Relaxed structures: CoN

Superlattices of CoN and MnN were built with (001) interfaces. Each has n planes of Co and then n of Mn, and n was varied. Each stands free: its atoms and lattice relaxed, so the two kinds of layer share one in-plane lattice. The two pure crystals are given unstrained, in the same structure.

CoN (F-43m), relaxed in rSCAN (GPAW):
{"group": "F-43m", "cell": {"a": 4.223}, "sites": [["Co", "4a", 0, 0, 0], ["N", "4c", 0.25, 0.25, 0.25]]}

MnCoN2 (P-4m2), 1 + 1 superlattice, relaxed in PBEsol (Quantum ESPRESSO):
{"group": "P-4m2", "cell": {"a": 2.965, "c": 4.214}, "sites": [["Co", "1c", 0.5, 0.5, 0.5], ["Mn", "1a", 0, 0, 0], ["N", "2g", 0, 0.5, 0.76]]}

MnCoN2 (P-4m2), 1 + 1 superlattice, relaxed in rSCAN (GPAW):
{"group": "P-4m2", "cell": {"a": 2.993, "c": 4.216}, "sites": [["Co", "1c", 0.5, 0.5, 0.5], ["Mn", "1a", 0, 0, 0], ["N", "2g", 0, 0.5, 0.7624]]}

MnCoN2 (P-4m2), 2 + 2 superlattice, unstable to distortion according to a learned potential, relaxed in r2SCAN (VASP):
{"group": "P-4m2", "cell": {"a": 2.975, "c": 8.521}, "sites": [["Co", "2g", 0, 0.5, 0.8732], ["Mn", "2g", 0, 0.5, 0.3711], ["N", "1b", 0.5, 0.5, 0], ["N", "1c", 0.5, 0.5, 0.5], ["N", "2e", 0, 0, 0.2536]]}

MnCoN2 (P-4m2), 2 + 2 superlattice, unstable to distortion according to a learned potential, relaxed in PBEsol (Quantum ESPRESSO):
{"group": "P-4m2", "cell": {"a": 2.966, "c": 8.423}, "sites": [["Co", "2g", 0, 0.5, 0.873], ["Mn", "2g", 0, 0.5, 0.3721], ["N", "1b", 0.5, 0.5, 0], ["N", "1c", 0.5, 0.5, 0.5], ["N", "2e", 0, 0, 0.2539]]}

MnCoN2 (P-4m2), 4 + 4 superlattice, relaxed in r2SCAN (VASP):
{"group": "P-4m2", "cell": {"a": 2.968, "c": 17.122}, "sites": [["Co", "2g", 0, 0.5, 0.0614], ["Co", "2g", 0, 0.5, 0.8129], ["Mn", "2g", 0, 0.5, 0.3097], ["Mn", "2g", 0, 0.5, 0.5631], ["N", "1a", 0, 0, 0], ["N", "1d", 0, 0, 0.5], ["N", "2e", 0, 0, 0.251], ["N", "2f", 0.5, 0.5, 0.1241], ["N", "2f", 0.5, 0.5, 0.3735]]}

MnCoN2 (P-4m2), 4 + 4 superlattice, relaxed in PBEsol (Quantum ESPRESSO):
{"group": "P-4m2", "cell": {"a": 2.955, "c": 16.962}, "sites": [["Co", "2g", 0, 0.5, 0.0615], ["Co", "2g", 0, 0.5, 0.8126], ["Mn", "2g", 0, 0.5, 0.3105], ["Mn", "2g", 0, 0.5, 0.5628], ["N", "1a", 0, 0, 0], ["N", "1d", 0, 0, 0.5], ["N", "2e", 0, 0, 0.2514], ["N", "2f", 0.5, 0.5, 0.1244], ["N", "2f", 0.5, 0.5, 0.374]]}
